Relaxed structures: Na4B2O5

In Na4B2O5, a fraction x of the Na atoms was replaced by Li. Every composition used one cell of 22 atoms with 8 of these sites, and the atoms and the lattice relaxed.

Li4B2O5 (C2/c), relaxed in PBE (VASP):
{"group": "C2/c", "cell": {"a": 9.47, "b": 7.054, "c": 6.33, "beta": 108.12}, "sites": [["B", "8f", 0.0919, 0.1476, 0.1459], ["Li", "8f", 0.1309, 0.2011, 0.772], ["Li", "8f", 0.1393, 0.4782, 0.4995], ["O", "4e", 0, 0.0472, 0.25], ["O", "8f", 0.0288, 0.2939, 0.0069], ["O", "8f", 0.2338, 0.0799, 0.19]]}
